Relaxed structures: LaSe

One point defect at a time was put into LaSe: Se vacancy; La vacancy; C interstitial. The perfect cell has 32 atoms. Its lattice was held, and the atoms relaxed.

A neutral Se vacancy in LaSe (Fm-3m), 32-atom cell, relaxed in PBE (Quantum ESPRESSO):
{"group": "Im-3m", "cell": {"a": 12.213}, "sites": [["La", "8c", 0.25, 0.25, 0.25], ["La", "12d", 0, 0.25, 0.5], ["La", "12e", 0, 0, 0.2516], ["Se", "6b", 0, 0, 0.5], ["Se", "24h", 0, 0.2497, 0.2497]]}

A neutral La vacancy in LaSe (Fm-3m), 32-atom cell, relaxed in PBE (Quantum ESPRESSO):
{"group": "Im-3m", "cell": {"a": 12.213}, "sites": [["La", "6b", 0, 0, 0.5], ["La", "24h", 0, 0.2496, 0.2496], ["Se", "8c", 0.25, 0.25, 0.25], ["Se", "12d", 0, 0.25, 0.5], ["Se", "12e", 0, 0, 0.2482]]}

A neutral C interstitial in LaSe (Fm-3m), 32-atom cell, relaxed in PBE (Quantum ESPRESSO):
{"group": "I-43m", "cell": {"a": 12.213}, "sites": [["C", "2a", 0, 0, 0], ["La", "8c", 0.112, 0.112, 0.888], ["La", "24g", 0.1168, 0.3732, 0.6268], ["Se", "8c", 0.1417, 0.1417, 0.1417], ["Se", "24g", 0.1223, 0.1223, 0.6328]]}
